Relaxed structures: TiSe2

The outermost plane of Se on both faces of a (001) film of TiSe2 was replaced by S or Te. The film has 18 atoms in its cell. They relaxed, at the in-plane lattice that an earlier step gave it.

A (001) film of TiSe2, about 8 Å thick, relaxed in PBEsol:
18
Lattice="7.1035 0 0 0 7.1035 0 0 0 18.072" pbc="T T F"
Se 1.725 3.552 6.31
Se 5.378 3.552 6.31
Se 1.702 0 6.507
Se 5.401 0 6.507
Ti 0 1.913 6.802
Ti 0 5.191 6.802
Se 3.552 1.825 8.857
Se 3.552 5.278 8.857
Ti 1.776 0 9.036
Ti 5.328 0 9.036
Se 0 1.825 9.215
Se 0 5.278 9.215
Ti 3.552 1.913 11.27
Ti 3.552 5.191 11.27
Se 1.85 0 11.565
Se 5.254 0 11.565
Se 1.826 3.552 11.762
Se 5.277 3.552 11.762

A (001) film of TiSe2, about 8 Å thick, relaxed in r2SCAN:
18
Lattice="7.1035 0 0 0 7.1035 0 0 0 18.072" pbc="T T F"
Se 1.711 3.552 6.154
Se 5.392 3.552 6.154
Se 1.723 0 6.472
Se 5.38 0 6.472
Ti 0 1.907 6.713
Ti 0 5.196 6.713
Se 3.552 1.834 8.924
Se 3.552 5.27 8.924
Ti 1.776 0 9.036
Ti 5.328 0 9.036
Se 0 1.834 9.149
Se 0 5.27 9.149
Ti 3.552 1.907 11.359
Ti 3.552 5.196 11.359
Se 1.829 0 11.6
Se 5.275 0 11.6
Se 1.841 3.552 11.918
Se 5.263 3.552 11.918

A (001) film of TiSe2, about 8 Å thick, with S for the outermost Se, relaxed in PBEsol:
18
Lattice="7.1035 0 0 0 7.1035 0 0 0 18.4511" pbc="T T F"
S 1.603 3.552 6.694
S 5.501 3.552 6.694
S 1.554 0 6.856
S 5.549 0 6.856
Ti 0 1.939 7.082
Ti 0 5.165 7.082
Se 3.552 1.828 8.963
Se 3.552 5.275 8.963
Ti 1.776 0 9.226
Ti 5.328 0 9.226
Se 0 1.828 9.488
Se 0 5.275 9.488
Ti 3.552 1.939 11.369
Ti 3.552 5.165 11.369
S 1.997 0 11.596
S 5.106 0 11.596
S 1.949 3.552 11.757
S 5.154 3.552 11.757

A (001) film of TiSe2, about 8 Å thick, with S for the outermost Se, relaxed in r2SCAN:
18
Lattice="7.1035 0 0 0 7.1035 0 0 0 18.4511" pbc="T T F"
S 1.596 3.552 6.555
S 5.507 3.552 6.555
S 1.591 0 6.821
S 5.512 0 6.821
Ti 0 1.93 6.997
Ti 0 5.174 6.997
Se 3.552 1.837 9.028
Se 3.552 5.267 9.028
Ti 1.776 0 9.226
Ti 5.328 0 9.226
Se 0 1.837 9.424
Se 0 5.267 9.424
Ti 3.552 1.93 11.455
Ti 3.552 5.174 11.455
S 1.961 0 11.63
S 5.143 0 11.63
S 1.955 3.552 11.896
S 5.148 3.552 11.896

A (001) film of TiSe2, about 8 Å thick, with Te for the outermost Se, relaxed in PBEsol:
18
Lattice="7.1035 0 0 0 7.1035 0 0 0 18.4511" pbc="T T F"
Te 1.71 3.552 5.808
Te 5.393 3.552 5.808
Te 1.915 0 6.463
Te 5.189 0 6.463
Ti 0 1.796 6.947
Ti 0 5.308 6.947
Se 3.552 1.848 9.107
Se 3.552 5.255 9.107
Ti 1.776 0 9.226
Ti 5.328 0 9.226
Se 0 1.848 9.344
Se 0 5.255 9.344
Ti 3.552 1.796 11.504
Ti 3.552 5.308 11.504
Te 1.637 0 11.988
Te 5.467 0 11.988
Te 1.842 3.552 12.643
Te 5.262 3.552 12.643

A (001) film of TiSe2, about 8 Å thick, with Te for the outermost Se, relaxed in r2SCAN:
18
Lattice="7.1035 0 0 0 7.1035 0 0 0 18.4511" pbc="T T F"
Te 1.709 3.552 5.66
Te 5.394 3.552 5.66
Te 1.906 0 6.414
Te 5.198 0 6.414
Ti 0 1.818 6.849
Ti 0 5.286 6.849
Ti 1.776 0 9.226
Ti 5.328 0 9.226
Se 3.552 1.848 9.182
Se 3.552 5.255 9.182
Se 0 1.848 9.269
Se 0 5.255 9.269
Ti 3.552 1.818 11.603
Ti 3.552 5.286 11.603
Te 1.646 0 12.037
Te 5.457 0 12.037
Te 1.842 3.552 12.791
Te 5.261 3.552 12.791
